Co3AgAu3 (I4mm)

Co3AgAu3 was derived from Co3AgCu3 (I4mm; itself made from Cu by substitution) by replacing Cu by Au.

Method
The geometry is from PBEsol (VASP, 500 eV cutoff) under symmetry constraints. Single-point runs followed with r2SCAN (VASP) and v2-sregTM (VASP). Values from the machine-learned potential PET-OMat-S follow a separate relaxation.

Computing times, on virtual CPUs of a shared AMD EPYC server
Method | k-points | One run
PBEsol (VASP) | 13×13×13 | not given
r2SCAN (VASP) | 13×13×13 | not given
v2-sregTM (VASP) | 13×13×13 | not given
PET-OMat-S | n/a | under 1 s on 1 CPU
PBEsol+DMFT (w2dynamics) | 12×12×12 | 13 min on 16 CPUs
One run is the wall time to compute the 7-atom cell from scratch, at fixed geometry with those k-points, plus any analysis of its bands, orbitals and charges, which differs between methods. DMFT's k-points and times are for primitive cells, which can have fewer atoms, and one run covers its bands and all the iterations of its loop.

A machine-learned potential finds that this structure, once disturbed, distorts and gains at least 18 meV per atom. v2-sregTM is a simplified and regularised form of Tao and Mo's meta-GGA. The density of states is a broadened average over interpolated bands, and can be 20% or more from the value at the Fermi level itself. The spins were started parallel, and another order may lie lower.

Structure
The crystal is tetragonal (I4mm). Its primitive cell in extended XYZ format, in Å:
7
Lattice="0 -2.796 0 -2.796 0 0 1.398 -1.398 -12.7122" pbc="T T T"
Co -1.398 -1.398 -12.228
Co -1.398 -1.398 -9.573
Co 0 -2.796 -10.904
Au -1.398 -1.398 -1.352
Au -1.398 -1.398 -5.579
Au 0 -2.796 -7.742
Ag 0 -2.796 -3.471

Properties
Formation energy (eV/atom): PBEsol gives 0.103, PET-OMat-S gives 0.083
Spin moment per atom (μB): PBEsol gives 0.73, r2SCAN gives 0.81, v2-sregTM gives 0.75
Volume per atom (Å³): PBEsol gives 14.20, PET-OMat-S gives 14.98
Bulk modulus (GPa): PET-OMat-S gives 136
Density of states at E_F (states/eV per atom): PBEsol gives 1.00, r2SCAN gives 0.56, v2-sregTM gives 0.65

It has no band gap in PBEsol, and the states at the Fermi level are mainly Co d. Dynamical mean-field theory (PBEsol+DMFT in w2dynamics; U = 7.3 eV and J = 0.88 eV on Co d) describes the paramagnet at 600 K. Such results depend on U and J. The paramagnet is a metal whose quasiparticles are damped, so its mass enhancement is rough. It has a mass enhancement of 4.0 and unscreened d moments of up to 1.3 μB.

Stability
At 0 K, PET-OMat-S finds it unstable, with imaginary vibration in a supercell of 28 atoms (down to 97i cm⁻¹). In PBEsol it is unstable against its elements.